Relaxed structures: LiYTe2

In LiYTe2, every Li atom was replaced by K or Cs. Each began in the structure of LiYTe2, and the atoms and the lattice relaxed within its symmetry.

LiYTe2 (P-3m1), relaxed in PBEsol (VASP):
{"group": "P-3m1", "cell": {"a": 4.233, "c": 7.03}, "sites": [["Li", "1a", 0, 0, 0], ["Te", "2d", "1/3", "2/3", 0.2403], ["Y", "1b", 0, 0, 0.5]]}

LiYTe2 (P-3m1), relaxed in AM05 (Quantum ESPRESSO):
{"group": "P-3m1", "cell": {"a": 4.249, "c": 7.08}, "sites": [["Li", "1a", 0, 0, 0], ["Te", "2d", "1/3", "2/3", 0.2428], ["Y", "1b", 0, 0, 0.5]]}

LiYTe2 (P-3m1), relaxed in rSCAN (GPAW):
{"group": "P-3m1", "cell": {"a": 4.307, "c": 7.184}, "sites": [["Li", "1a", 0, 0, 0], ["Te", "2d", "1/3", "2/3", 0.2467], ["Y", "1b", 0, 0, 0.5]]}

LiYTe2 (P-3m1), relaxed in SCAN+rVV10 (VASP):
{"group": "P-3m1", "cell": {"a": 4.288, "c": 7.106}, "sites": [["Li", "1a", 0, 0, 0], ["Te", "2d", "1/3", "2/3", 0.2431], ["Y", "1b", 0, 0, 0.5]]}

KYTe2 (P-3m1), relaxed in PBEsol (VASP):
{"group": "P-3m1", "cell": {"a": 4.393, "c": 8.324}, "sites": [["K", "1a", 0, 0, 0], ["Te", "2d", "1/3", "2/3", 0.2918], ["Y", "1b", 0, 0, 0.5]]}

KYTe2 (P-3m1), relaxed in AM05 (Quantum ESPRESSO):
{"group": "P-3m1", "cell": {"a": 4.416, "c": 8.374}, "sites": [["K", "1a", 0, 0, 0], ["Te", "2d", "1/3", "2/3", 0.2937], ["Y", "1b", 0, 0, 0.5]]}

CsYTe2 (P-3m1), relaxed in PBEsol (VASP):
{"group": "P-3m1", "cell": {"a": 4.446, "c": 8.947}, "sites": [["Cs", "1a", 0, 0, 0], ["Te", "2d", "1/3", "2/3", 0.3094], ["Y", "1b", 0, 0, 0.5]]}

CsYTe2 (P-3m1), relaxed in AM05 (Quantum ESPRESSO):
{"group": "P-3m1", "cell": {"a": 4.476, "c": 8.991}, "sites": [["Cs", "1a", 0, 0, 0], ["Te", "2d", "1/3", "2/3", 0.3113], ["Y", "1b", 0, 0, 0.5]]}

CsYTe2 (P-3m1), relaxed in rSCAN (GPAW):
{"group": "P-3m1", "cell": {"a": 4.517, "c": 9.077}, "sites": [["Cs", "1a", 0, 0, 0], ["Te", "2d", "1/3", "2/3", 0.3117], ["Y", "1b", 0, 0, 0.5]]}

CsYTe2 (P-3m1), relaxed in SCAN+rVV10 (VASP):
{"group": "P-3m1", "cell": {"a": 4.49, "c": 9.049}, "sites": [["Cs", "1a", 0, 0, 0], ["Te", "2d", "1/3", "2/3", 0.3101], ["Y", "1b", 0, 0, 0.5]]}
